Crystal record: Ba2Pt2Al (R-3m)

The starting structure is a calculated one from the Alexandria database (agm005869552).

Our DFT code relaxed the cell in r2SCAN, with our DFT code's soft PAW datasets, plane waves to 500 eV, Gaussian smearing of 0.1 eV. That geometry also served for the hybrid HSE06 (our DFT code). A copy was also relaxed with PBEsol (our DFT code) and the machine-learned potential SevenNet-0.

Computing times, on virtual CPUs of a shared AMD EPYC server
Method | k-points | One run
r2SCAN (our DFT code) | 10×10×10 | 69 s on 1 CPU
r2SCAN (VASP) | 10×10×10 | not given
PBEsol (our DFT code) | 10×10×10 | 43 s on 1 CPU
MS0 (VASP) | 10×10×10 | not given
r2SCAN+D3(BJ) (our DFT code) | 10×10×10 | 43 s on 1 CPU
HSE06 (our DFT code) | 10×10×10 | 37 s on 16 CPUs
SevenNet-0 | n/a | under 1 s on 1 CPU
One run is the wall time to compute the 5-atom cell from scratch, at fixed geometry with those k-points, plus any analysis of its bands, orbitals and charges, which differs between methods.

HSE06 tends to make a metal's bands too wide and its moments too large, so a GGA is often nearer to measurement. The density of states is a broadened average over interpolated bands, and can be 20% or more from the value at the Fermi level itself.

Property | r2SCAN | HSE06 | PBEsol | SevenNet-0
Formation energy (eV/atom) | −0.850 | n/a | −0.757 | −0.948
Volume per atom (Å³) | 33.35 | n/a | 32.43 | 35.53
Density of states at E_F (states/eV per atom) | 0.68 | 0.59 | 0.70 | n/a
Highest phonon at Γ (cm⁻¹) | n/a | n/a | 300 | 276

It has no band gap in r2SCAN. It has none in HSE06 either.

At 0 K, PBEsol finds almost no stiffness against one strain.

The crystal is trigonal (R-3m). Its primitive cell in extended XYZ format, in Å:
5
Lattice="-4.3792 0 0 2.1896 -3.7925 0 2.1896 1.2642 10.0399" pbc="T T T"
Al 0 0 0
Ba -2.19 -1.264 2.671
Ba 2.19 -1.264 7.369
Pt 0 0 9.392
Pt 0 -2.528 0.648